Relaxed structures: Fe14CoSi

One point defect at a time was put into Fe14CoSi: Fe vacancy (site 1 of 6); Fe vacancy (site 3 of 6); Si-on-Fe antisite (site 3 of 6). The perfect cell has 32 atoms. Its lattice was held, and the atoms relaxed.

Fe14CoSi (Cmmm), spin-polarized, relaxed in r2SCAN:
{"group": "Cmmm", "cell": {"a": 5.74, "b": 8.03, "c": 8.039}, "sites": [["Co", "2c", 0, 0.5, 0.5], ["Fe", "2a", 0, 0, 0], ["Fe", "2b", 0, 0.5, 0], ["Fe", "4e", 0.25, 0.25, 0], ["Fe", "4f", 0.25, 0.25, 0.5], ["Fe", "8n", 0, 0.246, 0.2526], ["Fe", "8o", 0.2457, 0.5, 0.251], ["Si", "2d", 0, 0, 0.5]]}

Fe14CoSi (Cmmm), spin-polarized, relaxed in PBEsol:
{"group": "Cmmm", "cell": {"a": 5.607, "b": 7.863, "c": 7.868}, "sites": [["Co", "2c", 0, 0.5, 0.5], ["Fe", "2a", 0, 0, 0], ["Fe", "2b", 0, 0.5, 0], ["Fe", "4e", 0.25, 0.25, 0], ["Fe", "4f", 0.25, 0.25, 0.5], ["Fe", "8n", 0, 0.2482, 0.2517], ["Fe", "8o", 0.2492, 0.5, 0.25], ["Si", "2d", 0, 0, 0.5]]}

Fe14CoSi (Cmmm), spin-polarized, relaxed in r2SCAN+rVV10:
{"group": "Cmmm", "cell": {"a": 5.71, "b": 8.007, "c": 8.014}, "sites": [["Co", "2c", 0, 0.5, 0.5], ["Fe", "2a", 0, 0, 0], ["Fe", "2b", 0, 0.5, 0], ["Fe", "4e", 0.25, 0.25, 0], ["Fe", "4f", 0.25, 0.25, 0.5], ["Fe", "8n", 0, 0.2461, 0.2526], ["Fe", "8o", 0.246, 0.5, 0.251], ["Si", "2d", 0, 0, 0.5]]}

A neutral Fe vacancy (site 1 of 6) in Fe14CoSi (Cmmm), 32-atom cell, spin-polarized, relaxed in r2SCAN:
{"group": "Immm", "cell": {"a": 5.74, "b": 8.03, "c": 16.078}, "sites": [["Co", "4j", 0, 0.5, 0.2515], ["Fe", "2b", 0, 0.5, 0.5], ["Fe", "2c", 0, 0, 0.5], ["Fe", "2d", 0, 0.5, 0], ["Fe", "8k", 0.25, 0.25, 0.25], ["Fe", "8l", 0, 0.2476, 0.3754], ["Fe", "8l", 0, 0.2486, 0.128], ["Fe", "8m", 0.2463, 0.5, 0.1257], ["Fe", "8m", 0.2465, 0, 0.121], ["Fe", "8n", 0.2381, 0.2389, 0], ["Si", "4i", 0, 0, 0.2484]]}

A neutral Fe vacancy (site 1 of 6) in Fe14CoSi (Cmmm), 32-atom cell, spin-polarized, relaxed in PBEsol:
{"group": "Immm", "cell": {"a": 5.607, "b": 7.863, "c": 15.735}, "sites": [["Co", "4j", 0, 0.5, 0.2516], ["Fe", "2b", 0, 0.5, 0.5], ["Fe", "2c", 0, 0, 0.5], ["Fe", "2d", 0, 0.5, 0], ["Fe", "8k", 0.25, 0.25, 0.25], ["Fe", "8l", 0, 0.2501, 0.3747], ["Fe", "8l", 0, 0.2506, 0.1271], ["Fe", "8m", 0.2424, 0, 0.1207], ["Fe", "8m", 0.2491, 0, 0.3751], ["Fe", "8n", 0.2425, 0.2436, 0], ["Si", "4i", 0, 0, 0.2494]]}

A neutral Fe vacancy (site 3 of 6) in Fe14CoSi (Cmmm), 32-atom cell, spin-polarized, relaxed in r2SCAN:
{"group": "C2/m", "cell": {"a": 9.871, "b": 16.078, "c": 5.74, "beta": 125.56}, "sites": [["Co", "4f", 0.25, 0.25, 0.5], ["Fe", "2a", 0, 0, 0], ["Fe", "2b", 0, 0.5, 0], ["Fe", "2d", 0, 0.5, 0.5], ["Fe", "4g", 0, 0.2473, 0], ["Fe", "4h", 0, 0.2485, 0.5], ["Fe", "4i", 0.2389, 0, 0.9769], ["Fe", "4i", 0.2404, 0, 0.5017], ["Fe", "8j", 0.0027, 0.1215, 0.745], ["Fe", "8j", 0.0039, 0.3733, 0.7532], ["Fe", "8j", 0.246, 0.3721, 0.2498], ["Fe", "8j", 0.2487, 0.1239, 0.253], ["Si", "4e", 0.25, 0.25, 0]]}

A neutral Fe vacancy (site 3 of 6) in Fe14CoSi (Cmmm), 32-atom cell, spin-polarized, relaxed in PBEsol:
{"group": "C2/m", "cell": {"a": 9.657, "b": 15.735, "c": 5.607, "beta": 125.49}, "sites": [["Co", "4f", 0.25, 0.25, 0.5], ["Fe", "2a", 0, 0, 0], ["Fe", "2b", 0, 0.5, 0], ["Fe", "2c", 0, 0, 0.5], ["Fe", "4g", 0, 0.2522, 0], ["Fe", "4h", 0, 0.2509, 0.5], ["Fe", "4i", 0.2441, 0.5, 0.9861], ["Fe", "4i", 0.2442, 0.5, 0.5021], ["Fe", "8j", 0.0015, 0.1261, 0.7503], ["Fe", "8j", 0.0015, 0.3777, 0.7455], ["Fe", "8j", 0.2479, 0.1261, 0.248], ["Fe", "8j", 0.248, 0.376, 0.2488], ["Si", "4e", 0.25, 0.25, 0]]}

A neutral Si-on-Fe antisite (site 3 of 6) in Fe14CoSi (Cmmm), 32-atom cell, spin-polarized, relaxed in r2SCAN:
{"group": "C2/m", "cell": {"a": 9.871, "b": 16.078, "c": 5.74, "beta": 125.56}, "sites": [["Co", "4f", 0.25, 0.25, 0.5], ["Fe", "2a", 0, 0, 0], ["Fe", "2b", 0, 0.5, 0], ["Fe", "2d", 0, 0.5, 0.5], ["Fe", "4g", 0, 0.2495, 0], ["Fe", "4h", 0, 0.2498, 0.5], ["Fe", "4i", 0.2498, 0.5, 0.9992], ["Fe", "4i", 0.25, 0.5, 0.4993], ["Fe", "8j", 0.0037, 0.3735, 0.7545], ["Fe", "8j", 0.0037, 0.1261, 0.7551], ["Fe", "8j", 0.2486, 0.1244, 0.7444], ["Fe", "8j", 0.25, 0.1255, 0.2535], ["Si", "2c", 0, 0, 0.5], ["Si", "4e", 0.25, 0.25, 0]]}

A neutral Si-on-Fe antisite (site 3 of 6) in Fe14CoSi (Cmmm), 32-atom cell, spin-polarized, relaxed in PBEsol:
{"group": "C2/m", "cell": {"a": 9.657, "b": 15.735, "c": 5.607, "beta": 125.49}, "sites": [["Co", "4f", 0.25, 0.25, 0.5], ["Fe", "2a", 0, 0, 0], ["Fe", "2b", 0, 0.5, 0], ["Fe", "2c", 0, 0, 0.5], ["Fe", "4g", 0, 0.2501, 0], ["Fe", "4h", 0, 0.2498, 0.5], ["Fe", "4i", 0.2489, 0, 0.5005], ["Fe", "4i", 0.25, 0.5, 0.9996], ["Fe", "8j", 0.0016, 0.3737, 0.7524], ["Fe", "8j", 0.0017, 0.1258, 0.7515], ["Fe", "8j", 0.2485, 0.3758, 0.7481], ["Fe", "8j", 0.25, 0.3752, 0.2507], ["Si", "2d", 0, 0.5, 0.5], ["Si", "4e", 0.25, 0.25, 0]]}

A neutral Si-on-Fe antisite (site 3 of 6) in Fe14CoSi (Cmmm), 32-atom cell, spin-polarized, relaxed in r2SCAN+rVV10:
{"group": "C2/m", "cell": {"a": 9.835, "b": 16.028, "c": 5.71, "beta": 125.49}, "sites": [["Co", "4f", 0.25, 0.25, 0.5], ["Fe", "2a", 0, 0, 0], ["Fe", "2b", 0, 0.5, 0], ["Fe", "2c", 0, 0, 0.5], ["Fe", "4g", 0, 0.2505, 0], ["Fe", "4h", 0, 0.2502, 0.5], ["Fe", "4i", 0.2497, 0, 0.999], ["Fe", "4i", 0.2499, 0, 0.4993], ["Fe", "8j", 0.0035, 0.1264, 0.7543], ["Fe", "8j", 0.0036, 0.3739, 0.755], ["Fe", "8j", 0.2487, 0.3756, 0.7446], ["Fe", "8j", 0.25, 0.3745, 0.2534], ["Si", "2d", 0, 0.5, 0.5], ["Si", "4e", 0.25, 0.25, 0]]}
